Relaxed structures from a DFT study of As on Be's site in BeO (P63mc)

They can include metastable forms and reference structures, such as a clean host or a free molecule. Learned potentials proposed many of the starting structures, and made any amorphous part.

A periodic cell (52 Be and 52 O atoms), relaxed in r2SCAN:
104
Lattice="6.7271 6.991 0 -2.6908 9.3213 0 4.0363 2.3303 8.741" pbc="T T T"
Be 0 1.554 0.001
Be 1.345 3.884 0.001
Be 0 6.214 0.001
Be 2.691 6.214 0.001
Be 5.382 6.214 0.001
Be -1.345 8.545 0.001
Be 1.345 8.545 0.001
Be 4.036 8.545 0.001
Be 0 10.875 0.001
Be 2.691 10.875 0.001
Be 5.382 10.875 0.001
Be 1.345 13.205 0.001
Be 4.036 13.205 0.001
O 1.345 3.884 1.651
O 4.036 3.884 1.651
O 0 6.214 1.651
O 2.691 6.214 1.651
O 5.382 6.214 1.651
O -1.345 8.545 1.651
O 1.345 8.545 1.651
O 4.036 8.545 1.651
O 6.727 8.545 1.651
O 0 10.875 1.651
O 2.691 10.875 1.651
O 5.382 10.875 1.651
O 4.036 13.205 1.651
Be 2.691 3.107 2.186
Be 1.345 5.438 2.186
Be 4.036 5.437 2.186
Be 0 7.768 2.186
Be 2.691 7.768 2.186
Be 5.382 7.768 2.186
Be -1.345 10.098 2.186
Be 1.345 10.098 2.186
Be 4.036 10.098 2.186
Be 6.727 10.098 2.186
Be 2.691 12.429 2.186
Be 5.382 12.428 2.186
Be 4.036 14.759 2.186
O 2.691 3.107 3.837
O 1.345 5.438 3.837
O 4.036 5.438 3.837
O 0 7.768 3.837
O 2.691 7.768 3.837
O 5.382 7.768 3.837
O 8.073 7.768 3.837
O 1.345 10.098 3.837
O 4.036 10.098 3.837
O 6.727 10.098 3.837
O 2.691 12.429 3.837
O 5.382 12.429 3.837
O 4.036 14.759 3.837
Be 1.345 3.884 4.371
Be 4.036 3.884 4.371
Be 2.691 6.214 4.371
Be 5.382 6.214 4.371
Be 1.345 8.545 4.371
Be 4.036 8.545 4.371
Be 6.727 8.545 4.371
Be 0 10.875 4.371
Be 2.691 10.875 4.371
Be 5.382 10.875 4.371
Be 4.036 13.205 4.371
Be 6.727 13.205 4.371
Be 5.382 15.536 4.371
O 4.036 3.884 6.022
O 2.691 6.214 6.022
O 5.382 6.214 6.022
O 1.345 8.545 6.022
O 4.036 8.545 6.022
O 6.727 8.545 6.022
O 9.418 8.545 6.022
O 2.691 10.875 6.022
O 5.382 10.875 6.022
O 8.072 10.875 6.022
O 4.036 13.205 6.022
O 6.727 13.205 6.022
O 5.382 15.536 6.022
Be 2.691 3.107 6.556
Be 4.036 5.438 6.556
Be 2.691 7.768 6.556
Be 5.382 7.768 6.556
Be 8.073 7.768 6.556
Be 1.345 10.098 6.556
Be 4.036 10.098 6.556
Be 6.727 10.098 6.556
Be 2.691 12.429 6.556
Be 5.382 12.429 6.556
Be 8.073 12.428 6.556
Be 4.036 14.759 6.556
Be 6.727 14.759 6.556
O 4.036 5.438 8.207
O 6.727 5.438 8.207
O 2.691 7.768 8.207
O 5.382 7.768 8.207
O 8.073 7.768 8.207
O 4.036 10.098 8.207
O 6.727 10.098 8.207
O 9.418 10.098 8.207
O 2.691 12.429 8.207
O 5.382 12.429 8.207
O 8.073 12.429 8.207
O 6.727 14.759 8.207
O 8.073 17.089 8.207

A periodic cell (1 As, 51 Be and 52 O atoms, charge +3), relaxed in r2SCAN:
104
Lattice="6.7271 6.991 0 -2.6908 9.3213 0 4.0363 2.3303 8.741" pbc="T T T"
Be 1.473 3.986 0.045
Be 5.352 6.059 0.045
Be 0.01 6.206 0.007
Be 2.691 6.23 0.007
Be -1.322 8.38 0.045
Be 1.33 8.538 0.007
Be 3.883 8.605 0.044
Be 0.148 10.926 0.044
Be 2.685 10.89 0.005
Be 5.26 10.978 0.044
Be 1.36 13.201 0.006
Be 4.024 13.193 0.005
O 0 6.214 1.649
O -1.345 8.543 1.647
O 1.342 8.544 1.649
O 4.032 8.546 1.647
O 5.382 10.881 1.647
O 1.345 3.886 1.65
O 4.03 3.879 1.656
O 2.691 6.217 1.652
O 5.374 6.213 1.651
O 6.725 8.545 1.673
O 0.001 10.871 1.65
O 2.697 10.874 1.651
O 4.032 13.211 1.651
Be 2.7 3.109 2.208
Be 4.011 5.421 2.196
Be 1.347 5.468 2.199
Be 0.021 7.749 2.206
Be 2.663 7.763 2.202
Be 1.375 10.084 2.199
Be 4.026 10.107 2.213
Be 2.694 12.426 2.188
Be 5.377 12.46 2.202
Be 4.035 14.745 2.21
Be 5.252 7.698 2.262
Be -1.22 10.02 2.264
Be 6.723 10.248 2.263
O 2.689 3.106 3.847
O 1.342 5.44 3.831
O 4.036 5.437 3.845
O -0.001 7.767 3.838
O 2.69 7.771 3.834
O 5.38 7.768 3.834
O 8.073 7.764 3.835
O 1.344 10.094 3.831
O 4.037 10.096 3.837
O 6.724 10.102 3.834
O 2.69 12.427 3.845
O 5.383 12.427 3.834
O 4.04 14.76 3.834
Be 4.04 3.883 4.306
Be 2.69 10.857 4.349
Be 4.052 13.209 4.349
Be 1.336 3.902 4.362
Be 2.674 6.228 4.35
Be 5.398 6.213 4.361
Be 1.342 8.541 4.374
Be 6.727 8.547 4.383
Be 4.024 8.55 4.383
Be 0.009 10.86 4.362
Be 5.366 10.883 4.384
Be 6.724 13.208 4.374
Be 5.386 15.52 4.385
O 2.685 6.221 6.012
O 5.389 6.218 6.013
O 1.343 8.548 6.025
O 4.037 8.542 6.024
O 6.729 8.548 6.018
O 9.414 8.539 6.014
O 2.689 10.867 6.012
O 5.377 10.876 6.024
O 8.065 10.88 6.013
O 4.043 13.207 6.013
O 6.729 13.206 6.025
O 5.379 15.533 6.026
O 4.035 3.885 6.054
Be 2.65 3.086 6.363
Be 4.035 5.485 6.359
Be 2.731 12.404 6.357
Be 2.685 7.784 6.541
Be 5.385 7.782 6.542
Be 8.06 7.756 6.543
Be 1.343 10.085 6.535
Be 4.044 10.087 6.542
Be 6.711 10.097 6.542
Be 5.397 12.425 6.541
Be 8.062 12.44 6.535
Be 4.048 14.761 6.537
Be 6.728 14.758 6.549
O 6.723 5.43 8.216
O 4.039 5.499 8.183
O 2.687 7.776 8.208
O 5.391 7.774 8.205
O 8.065 7.76 8.208
O 4.036 10.087 8.205
O 6.717 10.102 8.204
O 9.364 10.07 8.184
O 2.744 12.395 8.183
O 5.39 12.425 8.208
O 8.079 12.429 8.214
O 6.726 14.759 8.213
O 8.067 17.095 8.215
As 4.033 3.883 8.709

A periodic cell (1 As, 51 Be and 52 O atoms, charge +1), relaxed in r2SCAN:
104
Lattice="6.7271 6.991 0 -2.6908 9.3213 0 4.0363 2.3303 8.741" pbc="T T T"
Be 1.398 3.964 0.006
Be 5.314 6.129 0.004
Be 3.928 8.553 0.004
Be 0.116 10.857 -0.001
Be 2.72 10.884 0.003
Be 5.331 10.973 0.008
Be 1.336 13.18 0.003
Be 4.017 13.227 0.001
O 1.338 3.881 1.65
O -0.002 6.213 1.647
O 5.369 6.224 1.648
O 1.339 8.546 1.645
O 4.036 8.545 1.646
O -1.348 8.556 1.64
O -0.007 10.867 1.646
O 5.388 10.883 1.647
O 4.027 3.875 1.655
O 2.692 6.217 1.651
O 2.7 10.879 1.653
O 4.028 13.219 1.65
O 6.715 8.554 1.915
Be 2.688 3.103 2.195
Be 1.344 5.45 2.186
Be 4.023 5.427 2.192
Be 0.004 7.763 2.187
Be 2.677 7.769 2.187
Be 1.357 10.092 2.183
Be 4.039 10.102 2.191
Be 2.689 12.431 2.188
Be 5.378 12.445 2.187
Be 4.032 14.767 2.186
Be 5.32 7.743 2.273
Be -1.3 10.069 2.272
Be 6.721 10.163 2.274
O 2.689 3.106 3.849
O 1.345 5.443 3.823
O 4.032 5.429 3.846
O -0.003 7.765 3.83
O 2.684 7.775 3.827
O 1.346 10.095 3.821
O 4.042 10.095 3.829
O 2.687 12.43 3.843
O 5.382 12.432 3.826
O 4.038 14.767 3.824
O 5.356 7.758 3.879
O 8.088 7.753 3.876
O 6.721 10.126 3.879
Be 2.692 10.859 4.347
Be 4.048 13.215 4.346
Be 1.338 3.904 4.373
Be 4.035 3.88 4.362
Be 2.678 6.227 4.352
Be 5.387 6.209 4.372
Be 1.338 8.545 4.365
Be 4.021 8.546 4.387
Be 6.724 8.548 4.382
Be 0.009 10.862 4.372
Be 5.369 10.888 4.386
Be 6.728 13.207 4.365
Be 5.385 15.522 4.386
O 2.677 6.231 5.994
O 5.4 6.218 6.004
O 1.337 8.55 6.016
O 4.033 8.537 6.026
O 9.415 8.527 6.004
O 6.731 8.551 6.026
O 2.69 10.847 5.984
O 5.367 10.882 6.027
O 8.057 10.892 6.003
O 4.063 13.214 5.983
O 6.735 13.21 6.015
O 5.379 15.523 6.027
O 4.039 3.881 6.09
Be 2.62 3.07 6.475
Be 4.034 5.514 6.472
Be 8.062 7.749 6.549
Be 2.678 7.785 6.548
Be 5.39 7.777 6.549
Be 1.342 10.095 6.538
Be 4.039 10.082 6.55
Be 6.709 10.104 6.548
Be 2.773 12.38 6.459
Be 5.404 12.432 6.548
Be 8.072 12.439 6.541
Be 4.041 14.751 6.544
Be 6.728 14.759 6.553
O 4.027 5.699 8.122
O 9.168 9.968 8.117
O 2.977 12.264 8.084
O 6.709 5.409 8.21
O 8.039 7.716 8.207
O 2.66 7.818 8.205
O 5.403 7.793 8.205
O 4.059 10.049 8.202
O 6.684 10.099 8.203
O 5.456 12.428 8.206
O 8.101 12.43 8.207
O 6.727 14.761 8.211
O 8.062 17.12 8.206
As 4.055 3.865 8.697
Be 4.046 8.535 8.739
Be 6.722 8.554 8.739
Be 2.749 10.781 8.737
Be 5.373 10.866 8.736

A periodic cell (1 As, 51 Be and 52 O atoms, charge -1), relaxed in r2SCAN:
104
Lattice="6.7271 6.991 0 -2.6908 9.3213 0 4.0363 2.3303 8.741" pbc="T T T"
Be 5.422 6.231 0.015
Be -1.405 8.565 0.012
As 0.022 1.21 0.149
O 1.333 3.88 1.643
O 4.02 3.869 1.65
O 0.002 6.207 1.643
O 1.346 8.548 1.647
O 4.052 8.543 1.641
O -0.017 10.859 1.641
O 2.702 10.877 1.648
O 5.391 10.88 1.641
O 2.695 6.224 1.654
O 5.348 6.195 1.706
O -1.316 8.517 1.706
O 4.022 13.214 1.652
O 6.721 8.537 2.098
Be 2.669 3.1 2.171
Be 1.344 5.437 2.159
Be 4.017 5.42 2.192
Be 0.013 7.749 2.188
Be 2.692 7.775 2.173
Be 1.351 10.095 2.17
Be 4.057 10.1 2.173
Be 6.72 10.131 2.241
Be 2.684 12.433 2.178
Be 5.381 12.433 2.165
Be 4.036 14.764 2.196
Be 5.334 7.732 2.314
Be -1.308 10.048 2.313
O 2.681 3.105 3.833
O 1.342 5.448 3.803
O 4.024 5.426 3.842
O 0.009 7.759 3.84
O 2.688 7.782 3.817
O 1.349 10.098 3.812
O 4.043 10.097 3.826
O 2.687 12.434 3.829
O 5.38 12.437 3.817
O 4.041 14.771 3.831
O 8.114 7.741 3.918
O 5.33 7.753 3.92
O 6.715 10.152 3.893
Be 2.675 6.227 4.346
Be 2.693 10.867 4.342
Be 4.05 13.222 4.338
Be 1.331 3.912 4.359
Be 4.027 3.887 4.376
Be 5.38 6.206 4.386
Be 1.345 8.542 4.361
Be 4.016 8.55 4.405
Be 6.726 8.557 4.373
Be 0.016 10.87 4.381
Be 5.37 10.894 4.386
Be 6.73 13.205 4.359
Be 5.394 15.521 4.402
O 4.037 3.893 6.039
O 2.655 6.245 5.954
O 5.425 6.229 5.981
O 1.335 8.546 5.995
O 9.426 8.543 5.993
O 4.026 8.551 6.039
O 6.736 8.568 6.028
O 2.686 10.856 5.965
O 5.359 10.893 6.028
O 8.047 10.914 5.973
O 4.075 13.234 5.952
O 6.729 13.214 6.006
O 5.391 15.534 6.035
Be 2.634 3.114 6.478
Be 4.036 5.53 6.537
Be 1.342 10.092 6.528
Be 2.756 12.424 6.454
Be 8.082 12.449 6.531
Be 4.036 14.766 6.544
Be 2.68 7.776 6.567
Be 5.39 7.777 6.572
Be 8.078 7.775 6.569
Be 4.02 10.104 6.578
Be 6.712 10.118 6.551
Be 5.394 12.444 6.55
Be 6.728 14.763 6.554
O 4.033 5.942 7.992
O 9.079 9.986 8.032
O 3.058 12.301 7.995
O 6.722 5.44 8.194
O 8.062 7.737 8.215
O 2.63 7.853 8.209
O 5.439 7.854 8.211
O 4.03 10.075 8.215
O 6.669 10.133 8.202
O 5.464 12.447 8.204
O 8.093 12.455 8.186
O 6.717 14.759 8.204
O 8.051 17.043 8.151
Be 5.356 6.272 8.692
Be 4.036 8.554 8.721
Be 6.748 8.574 8.732
Be 5.349 10.878 8.727
Be 7.994 10.909 8.706
Be 4.123 13.22 8.701
Be 6.765 13.22 8.731
Be 9.447 13.271 8.695
Be 5.367 15.539 8.73
Be 8.047 15.552 8.729

A periodic cell (1 As, 51 Be and 52 O atoms, charge -2, atomic moments summing to 0.7 μB), relaxed in r2SCAN:
104
Lattice="6.7271 6.991 0 -2.6908 9.3213 0 4.0363 2.3303 8.741" pbc="T T T"
Be -1.393 8.578 0.001
As 0.336 1.34 0.282
O 4.029 3.877 1.649
O 0.01 6.19 1.649
O 4.028 8.545 1.643
O 5.386 10.888 1.641
O 1.343 3.882 1.674
O 2.699 6.22 1.653
O 5.363 6.216 1.687
O -1.299 8.468 1.725
O 1.347 8.537 1.655
O 0.07 10.865 1.696
O 2.72 10.878 1.655
O 4.019 13.217 1.651
Be 2.687 3.095 2.184
Be 1.354 5.431 2.163
Be 4.033 5.429 2.176
Be 0.021 7.733 2.196
Be 2.69 7.772 2.169
O 6.634 8.588 2.204
Be -1.312 10.06 2.243
Be 1.375 10.086 2.183
Be 4.063 10.093 2.17
Be 2.685 12.432 2.175
Be 5.379 12.435 2.163
Be 4.038 14.771 2.188
Be 5.314 7.749 2.291
Be 6.712 10.154 2.273
O 2.682 3.107 3.841
O 4.023 5.423 3.833
O 1.343 5.454 3.81
O 0.013 7.753 3.85
O 2.682 7.779 3.822
O 1.361 10.083 3.819
O 4.053 10.092 3.825
O 2.687 12.429 3.824
O 5.377 12.441 3.813
O 4.034 14.776 3.825
O 5.302 7.734 3.933
O 8.118 7.738 3.897
O 6.715 10.184 3.924
Be 2.674 6.226 4.343
Be 6.717 8.554 4.328
Be 2.697 10.851 4.334
Be 4.05 13.229 4.328
Be 1.336 3.918 4.378
Be 4.022 3.884 4.379
Be 5.372 6.204 4.388
Be 1.345 8.539 4.371
Be 4.014 8.541 4.412
Be 0.014 10.863 4.374
Be 5.367 10.901 4.402
Be 6.728 13.204 4.367
Be 5.394 15.53 4.389
O 2.645 6.244 5.947
O 2.68 10.829 5.934
O 4.078 13.242 5.926
O 4.037 3.889 6.023
O 5.414 6.217 5.987
O 1.333 8.543 6.007
O 4.021 8.544 6.045
O 9.427 8.532 5.981
O 6.73 8.562 6.022
O 5.347 10.895 6.038
O 8.041 10.924 5.977
O 6.72 13.214 6.011
O 5.391 15.537 6.024
Be 2.75 12.405 6.414
Be 2.634 3.106 6.528
Be 4.019 5.506 6.527
Be 1.337 10.102 6.531
Be 8.073 12.444 6.54
Be 4.039 14.763 6.535
Be 2.678 7.771 6.574
Be 5.39 7.764 6.579
Be 8.077 7.784 6.572
Be 4.013 10.1 6.59
Be 6.715 10.111 6.561
Be 5.376 12.444 6.57
Be 6.723 14.764 6.556
O 3.127 12.203 7.878
O 3.975 5.9 7.983
O 9.03 9.957 8.007
O 6.738 5.433 8.172
O 8.052 7.722 8.211
O 5.426 7.807 8.216
O 2.618 7.856 8.213
O 4.038 10.042 8.225
O 6.641 10.119 8.206
O 5.465 12.448 8.218
O 8.079 12.452 8.19
O 6.72 14.764 8.205
O 8.05 17.087 8.164
Be 5.323 6.155 8.713
Be 4.044 8.53 8.725
Be 6.738 8.554 8.72
Be 9.459 8.647 8.735
Be 5.344 10.875 8.731
Be 8.02 10.873 8.693
Be 4.051 13.212 8.715
Be 6.757 13.214 8.736
Be 9.414 13.269 8.694
Be 5.363 15.537 8.723
Be 8.04 15.58 8.728

A periodic cell (1 As, 51 Be and 52 O atoms, atomic moments summing to 0.7 μB), relaxed in r2SCAN:
104
Lattice="6.7271 6.991 0 -2.6908 9.3213 0 4.0363 2.3303 8.741" pbc="T T T"
As 0.022 1.268 0.105
O 1.337 3.889 1.649
O 4.025 3.879 1.65
O -0.001 6.218 1.642
O 2.692 6.226 1.649
O 1.343 8.553 1.643
O 4.043 8.55 1.643
O -0.013 10.869 1.643
O 2.701 10.885 1.649
O 5.387 10.889 1.646
O 4.025 13.225 1.647
O 5.358 6.221 1.665
O -1.331 8.549 1.66
O 6.716 8.569 2.041
Be 2.678 3.11 2.181
Be 1.344 5.449 2.172
Be 4.019 5.43 2.19
Be 0.009 7.763 2.186
Be 2.684 7.776 2.18
Be 1.355 10.1 2.175
Be 4.049 10.11 2.18
Be 2.686 12.438 2.182
Be 5.378 12.444 2.173
Be 4.033 14.774 2.182
Be 5.322 7.748 2.302
Be -1.3 10.071 2.301
Be 6.72 10.166 2.262
O 2.685 3.111 3.839
O 4.03 5.434 3.839
O 1.344 5.453 3.813
O 0.002 7.77 3.831
O 2.686 7.783 3.822
O 1.347 10.102 3.815
O 4.043 10.101 3.827
O 2.688 12.438 3.833
O 5.381 12.442 3.819
O 4.039 14.777 3.82
O 5.343 7.76 3.903
O 8.101 7.754 3.9
O 6.718 10.149 3.892
Be 2.693 10.869 4.342
Be 4.049 13.225 4.338
Be 1.336 3.916 4.367
Be 4.031 3.89 4.373
Be 2.68 6.23 4.352
Be 5.381 6.21 4.383
Be 1.342 8.549 4.361
Be 4.017 8.553 4.395
Be 6.723 8.561 4.38
Be 0.014 10.874 4.377
Be 5.369 10.9 4.385
Be 6.729 13.213 4.359
Be 5.388 15.527 4.391
O 2.67 6.242 5.976
O 5.41 6.226 5.995
O 4.03 8.549 6.029
O 9.418 8.537 5.998
O 1.336 8.554 6.005
O 6.731 8.563 6.027
O 2.69 10.855 5.973
O 5.363 10.893 6.025
O 8.05 10.91 5.988
O 4.071 13.229 5.963
O 6.734 13.218 6.007
O 5.384 15.532 6.026
O 4.038 3.886 6.058
Be 2.764 12.41 6.449
Be 2.628 3.1 6.47
Be 4.035 5.515 6.532
Be 1.343 10.101 6.529
Be 6.71 10.115 6.547
Be 5.401 12.444 6.545
Be 8.08 12.45 6.537
Be 4.036 14.762 6.542
Be 2.679 7.783 6.555
Be 5.387 7.778 6.558
Be 8.065 7.763 6.55
Be 4.033 10.095 6.555
Be 6.728 14.765 6.551
O 3.038 12.275 8.027
O 4.03 5.804 8.067
O 9.102 9.969 8.061
O 6.718 5.425 8.198
O 8.043 7.723 8.205
O 2.646 7.838 8.203
O 5.418 7.819 8.205
O 4.053 10.058 8.204
O 6.674 10.117 8.201
O 5.463 12.442 8.202
O 8.094 12.445 8.196
O 6.724 14.767 8.204
O 8.059 17.099 8.181
Be 5.378 6.271 8.715
Be 4.043 8.538 8.727
Be 9.363 8.489 8.736
Be 6.726 8.564 8.734
Be 2.731 10.815 8.729
Be 5.367 10.878 8.73
Be 7.976 10.901 8.723
Be 4.142 13.209 8.717
Be 6.765 13.222 8.735
Be 9.422 13.278 8.716
Be 5.364 15.521 8.735
Be 8.053 15.559 8.734

A periodic cell (1 As, 51 Be and 52 O atoms, charge +2, atomic moments summing to 0.9 μB), relaxed in r2SCAN:
104
Lattice="6.7271 6.991 0 -2.6908 9.3213 0 4.0363 2.3303 8.741" pbc="T T T"
Be 1.433 3.976 0.025
Be 5.334 6.095 0.026
Be 0.009 6.209 0.003
Be 2.688 6.226 0.005
Be -1.307 8.417 0.024
Be 1.335 8.537 0.003
Be 3.909 8.578 0.026
Be 0.129 10.892 0.025
Be 2.7 10.887 0.005
Be 5.297 10.977 0.026
Be 1.348 13.191 0.005
Be 4.02 13.209 0.005
O -0.001 6.213 1.649
O -1.345 8.546 1.647
O 1.342 8.544 1.648
O 4.033 8.545 1.648
O 5.384 10.881 1.649
O 1.344 3.884 1.651
O 4.03 3.878 1.656
O 2.691 6.216 1.653
O 5.372 6.215 1.652
O -0.001 10.87 1.651
O 2.697 10.876 1.652
O 4.03 13.212 1.652
O 6.722 8.546 1.779
Be 2.696 3.107 2.201
Be 4.017 5.424 2.195
Be 1.346 5.458 2.194
Be 0.013 7.755 2.198
Be 2.671 7.765 2.196
Be 1.365 10.088 2.193
Be 4.031 10.105 2.202
Be 2.691 12.428 2.188
Be 5.378 12.451 2.196
Be 4.034 14.752 2.199
Be 5.29 7.721 2.26
Be -1.262 10.045 2.26
Be 6.723 10.2 2.26
O 2.69 3.106 3.848
O 1.343 5.44 3.829
O 4.035 5.432 3.846
O -0.002 7.766 3.835
O 2.688 7.771 3.833
O 1.345 10.094 3.828
O 4.039 10.095 3.833
O 2.688 12.429 3.845
O 5.382 12.429 3.832
O 4.038 14.762 3.83
O 5.373 7.764 3.85
O 8.078 7.76 3.85
O 6.724 10.109 3.85
Be 4.037 3.882 4.335
Be 2.69 10.86 4.35
Be 1.339 3.9 4.366
Be 2.677 6.226 4.352
Be 5.393 6.211 4.365
Be 1.34 8.543 4.369
Be 4.024 8.548 4.381
Be 6.727 8.547 4.384
Be 0.008 10.862 4.366
Be 5.368 10.884 4.381
Be 4.048 13.21 4.35
Be 6.726 13.208 4.369
Be 5.385 15.521 4.383
O 2.681 6.228 6.003
O 5.394 6.221 6.008
O 1.339 8.55 6.02
O 4.035 8.54 6.022
O 6.73 8.549 6.021
O 9.413 8.533 6.009
O 2.691 10.858 6.001
O 5.374 10.878 6.022
O 8.06 10.884 6.008
O 4.052 13.208 6.002
O 6.733 13.207 6.02
O 5.379 15.528 6.025
O 4.037 3.884 6.077
Be 2.635 3.077 6.429
Be 4.034 5.503 6.425
Be 2.749 12.393 6.419
Be 2.68 7.787 6.544
Be 5.387 7.782 6.545
Be 8.061 7.751 6.546
Be 1.342 10.09 6.537
Be 4.043 10.085 6.544
Be 6.71 10.1 6.545
Be 5.401 12.428 6.543
Be 8.068 12.439 6.538
Be 4.044 14.756 6.54
Be 6.728 14.758 6.551
O 4.032 5.635 8.148
O 2.873 12.318 8.14
O 6.716 5.421 8.212
O 8.052 7.739 8.207
O 2.673 7.8 8.205
O 5.397 7.787 8.204
O 9.25 10.006 8.153
O 4.048 10.072 8.202
O 6.702 10.101 8.203
O 5.42 12.425 8.206
O 8.088 12.43 8.21
O 6.726 14.759 8.211
O 8.064 17.105 8.211
As 4.044 3.884 8.686

A periodic cell (1 As, 51 Be and 52 O atoms, charge -5), relaxed in r2SCAN:
104
Lattice="6.7271 6.991 0 -2.6908 9.3213 0 4.0363 2.3303 8.741" pbc="T T T"
Be 0.008 6.199 0.022
Be 2.764 10.907 0.001
Be 5.498 10.49 0.076
O -1.354 8.55 1.598
O 0.018 10.886 1.618
Be 1.159 0.877 1.665
O 4.033 3.884 1.664
O 1.384 3.967 1.694
O -0.001 6.238 1.683
O 5.357 6.245 1.665
O 2.711 6.26 1.679
O 1.327 8.569 1.661
O 4.016 8.565 1.674
O 2.705 10.891 1.665
O 5.331 10.935 1.69
O 3.997 13.267 1.677
Be 6.722 10.037 1.848
Be 2.657 3.105 2.171
Be 4.03 5.446 2.189
Be 1.348 5.468 2.19
Be -0.027 7.807 2.181
Be 2.678 7.801 2.201
Be 1.317 10.118 2.172
Be 4.048 10.107 2.214
Be 2.689 12.444 2.178
Be 5.366 12.458 2.158
Be 4.026 14.82 2.175
Be 5.323 7.768 2.292
O 6.675 8.543 2.43
O 2.665 3.095 3.808
O 4.012 5.407 3.824
O 1.328 5.469 3.817
O -0.021 7.762 3.821
O 2.651 7.791 3.84
O 1.349 10.103 3.798
O 2.697 12.416 3.806
O 5.366 12.45 3.821
O 4.027 14.782 3.813
O 4.04 10.078 3.855
O 5.231 7.686 3.952
O 8.131 7.723 4.032
Be 6.762 8.567 4.032
O 6.708 10.201 4.013
Be 4.007 3.854 4.34
Be 2.686 10.842 4.347
Be 4.042 13.229 4.331
Be 1.31 3.904 4.376
Be 2.658 6.229 4.374
Be 5.351 6.185 4.423
Be 1.312 8.553 4.407
Be -0.022 10.851 4.378
Be 5.387 10.883 4.411
Be 6.714 13.213 4.367
Be 5.382 15.562 4.404
Be 3.994 8.511 4.47
O 4.041 3.787 5.914
O 2.592 6.199 5.919
O 2.687 10.785 5.941
O 4.074 13.222 5.928
O 5.446 6.156 6.015
O 9.433 8.535 5.99
O 1.237 8.589 5.976
O 8.056 10.915 5.994
O 6.704 13.206 6.009
O 5.384 15.506 6.044
O 4.07 8.504 6.086
O 6.739 8.548 6.122
O 5.344 10.887 6.064
Be 2.642 3.072 6.541
Be 8.071 7.777 6.546
Be 1.325 10.072 6.527
Be 2.75 12.363 6.478
Be 8.079 12.439 6.528
Be 4.068 14.74 6.548
Be 5.448 7.754 6.617
Be 4.028 10.06 6.607
Be 6.731 10.084 6.559
Be 5.369 12.431 6.586
Be 6.749 14.773 6.555
Be 4.169 5.264 6.749
Be 3.027 7.457 6.889
O 3.862 6.406 7.796
O 3.253 12.091 7.889
O 8.95 9.851 7.998
O 6.813 5.434 8.167
O 8.069 7.682 8.243
O 4.115 10.017 8.24
O 6.65 10.15 8.238
O 8.081 12.435 8.19
O 5.518 12.475 8.223
O 6.749 14.781 8.222
O 8.025 17.191 8.18
O 5.499 7.838 8.275
O 2.593 8.109 8.264
As 4.22 4.181 8.734
Be 5.295 6.15 8.7
Be 6.772 8.583 8.734
Be 9.376 8.587 8.708
Be 2.734 10.854 8.653
Be 5.366 10.909 8.729
Be 8.052 10.86 8.706
Be 4.035 13.209 8.668
Be 5.383 15.515 8.734
Be 8.03 15.654 8.737

A periodic cell (1 As, 51 Be and 52 O atoms, charge -4, atomic moments summing to 0.6 μB), relaxed in r2SCAN:
104
Lattice="6.7271 6.991 0 -2.6908 9.3213 0 4.0363 2.3303 8.741" pbc="T T T"
Be 5.566 10.357 0.103
Be -0.541 11.009 0.096
As -0.014 1.524 0.267
O 0.001 6.211 1.648
O 4.02 13.227 1.647
O 1.358 3.934 1.68
O 4.025 3.862 1.655
O 2.701 6.233 1.656
O 5.351 6.186 1.68
O -1.326 8.524 1.668
O 4 8.546 1.659
O 1.33 8.553 1.652
O 0.007 10.885 1.698
O 2.721 10.885 1.654
O 5.377 10.89 1.702
Be 1.349 10.109 2.132
Be 5.377 12.436 2.142
Be 2.675 3.11 2.193
Be 4.027 5.427 2.173
Be 1.348 5.464 2.166
Be -0.001 7.763 2.167
Be 2.679 7.787 2.171
Be 5.389 7.777 2.178
Be -1.343 10.09 2.238
Be 4.051 10.092 2.191
Be 2.693 12.431 2.166
Be 4.035 14.781 2.165
Be 6.734 10.133 2.256
O 6.74 8.575 2.51
O 2.68 3.109 3.841
O 4.017 5.415 3.825
O 1.35 5.48 3.805
O 0.011 7.75 3.832
O 2.666 7.789 3.821
O 1.378 10.095 3.794
O 4.053 10.098 3.836
O 2.692 12.434 3.817
O 5.37 12.465 3.815
O 4.042 14.783 3.807
O 5.248 7.708 3.928
O 8.2 7.681 3.941
O 6.718 10.274 3.952
Be 6.727 8.557 4.179
Be 2.675 6.242 4.342
Be 2.701 10.856 4.337
Be 4.05 13.239 4.337
Be 1.337 3.946 4.384
Be 4.027 3.882 4.377
Be 5.372 6.213 4.367
Be 1.34 8.549 4.365
Be 4.013 8.537 4.412
Be 0.034 10.847 4.372
Be 5.371 10.927 4.415
Be 6.727 13.211 4.37
Be 5.408 15.518 4.407
O 2.652 6.249 5.93
O 2.682 10.829 5.932
O 4.079 13.249 5.927
O 4.046 3.894 6.002
O 5.444 6.22 5.957
O 1.331 8.551 5.995
O 4.036 8.551 6.036
O 6.747 8.567 6.006
O 5.349 10.896 6.038
O 8.059 10.944 5.967
O 6.738 13.221 6.003
O 5.395 15.518 6.039
O 6.763 17.838 5.961
Be 2.642 3.09 6.513
Be 4.043 5.528 6.502
Be 1.348 10.105 6.536
Be 2.762 12.402 6.49
Be 8.094 12.451 6.549
Be 4.039 14.75 6.547
Be 2.702 7.769 6.627
Be 5.409 7.781 6.558
Be 8.079 7.79 6.57
Be 4.026 10.11 6.601
Be 6.731 10.107 6.562
Be 5.372 12.439 6.633
Be 6.736 14.758 6.561
O 4.024 6.075 7.899
O 8.898 9.816 7.914
O 3.237 12.147 7.891
O 6.687 5.439 8.184
O 8.037 7.656 8.218
O 5.457 7.852 8.21
O 2.625 7.975 8.178
O 4.067 10.029 8.224
O 6.63 10.106 8.213
O 5.601 12.398 8.185
O 8.138 12.404 8.186
O 6.735 14.758 8.202
O 8.05 17.136 8.17
Be 5.333 6.261 8.689
Be 4.017 8.524 8.697
Be 6.756 8.566 8.711
Be 9.447 8.633 8.724
Be 8.035 10.83 8.68
Be 2.702 10.927 8.692
Be 5.354 10.917 8.701
Be 6.799 13.191 8.717
Be 5.351 15.483 8.722
Be 8.068 15.587 8.71
